Relaxed structures: As2Te3

In As2Te3, every Te atom was replaced by S or Se. Each began in the structure of As2Te3, and the atoms and the lattice relaxed within its symmetry.

As2Te3 (C2/m), relaxed in PBEsol+D3 (GPAW):
{"group": "C2/m", "cell": {"a": 13.796, "b": 4.014, "c": 9.624, "beta": 97.07}, "sites": [["As", "4i", 0.1116, 0.5, 0.4482], ["As", "4i", 0.199, 0, 0.1414], ["Te", "4i", 0.0238, 0, 0.2805], ["Te", "4i", 0.1197, 0.5, 0.9582], ["Te", "4i", 0.2168, 0, 0.657]]}

As2Te3 (C2/m), relaxed in r2SCAN+D4 (our DFT code):
{"group": "C2/m", "cell": {"a": 14.672, "b": 4.023, "c": 10.02, "beta": 94.81}, "sites": [["As", "4i", 0.1188, 0.5, 0.4379], ["As", "4i", 0.2055, 0, 0.1415], ["Te", "4i", 0.036, 0, 0.2881], ["Te", "4i", 0.1289, 0.5, 0.9686], ["Te", "4i", 0.2212, 0, 0.664]]}

As2S3 (C2/m), relaxed in rVV10 (our DFT code):
{"group": "C2/m", "cell": {"a": 13.196, "b": 3.655, "c": 9.319, "beta": 96.78}, "sites": [["As", "4i", 0.114, 0.5, 0.4321], ["As", "4i", 0.2026, 0, 0.134], ["S", "4i", 0.0315, 0, 0.2906], ["S", "4i", 0.133, 0.5, 0.9597], ["S", "4i", 0.2311, 0, 0.663]]}

As2S3 (C2/m), relaxed in r2SCAN+D4 (our DFT code):
{"group": "C2/m", "cell": {"a": 13.52, "b": 3.553, "c": 9.216, "beta": 95.75}, "sites": [["As", "4i", 0.1124, 0.5, 0.4289], ["As", "4i", 0.2031, 0, 0.1326], ["S", "4i", 0.032, 0, 0.2954], ["S", "4i", 0.141, 0.5, 0.9509], ["S", "4i", 0.2399, 0, 0.6701]]}

As2Se3 (C2/m), relaxed in PBEsol+D3 (GPAW):
{"group": "C2/m", "cell": {"a": 12.975, "b": 3.732, "c": 9.138, "beta": 96.69}, "sites": [["As", "4i", 0.1125, 0.5, 0.4457], ["As", "4i", 0.1988, 0, 0.1389], ["Se", "4i", 0.0269, 0, 0.2842], ["Se", "4i", 0.1225, 0.5, 0.9611], ["Se", "4i", 0.2202, 0, 0.6578]]}

As2Se3 (C2/m), held on the lattice of As2Te3, relaxed in r2SCAN+D3(BJ) (our DFT code):
{"group": "C2/m", "cell": {"a": 14.571, "b": 4.019, "c": 9.969, "beta": 95.0}, "sites": [["As", "4i", 0.1281, 0.5, 0.4118], ["As", "4i", 0.2115, 0, 0.1342], ["Se", "4i", 0.0504, 0, 0.287], ["Se", "4i", 0.1399, 0.5, 0.9796], ["Se", "4i", 0.2264, 0, 0.6802]]}

As2Se3 (C2/m), held on the lattice of As2Te3, relaxed in rVV10 (our DFT code):
{"group": "C2/m", "cell": {"a": 14.539, "b": 4.137, "c": 10.18, "beta": 96.66}, "sites": [["As", "4i", 0.1308, 0.5, 0.4184], ["As", "4i", 0.2109, 0, 0.1358], ["Se", "4i", 0.051, 0, 0.2878], ["Se", "4i", 0.1368, 0.5, 0.9824], ["Se", "4i", 0.2199, 0, 0.6706]]}

As2Se3 (C2/m), held on the lattice of As2Te3, relaxed in r2SCAN+D4 (our DFT code):
{"group": "C2/m", "cell": {"a": 14.672, "b": 4.023, "c": 10.02, "beta": 94.83}, "sites": [["As", "4i", 0.1292, 0.5, 0.4101], ["As", "4i", 0.212, 0, 0.1338], ["Se", "4i", 0.052, 0, 0.2868], ["Se", "4i", 0.1407, 0.5, 0.9805], ["Se", "4i", 0.2265, 0, 0.682]]}
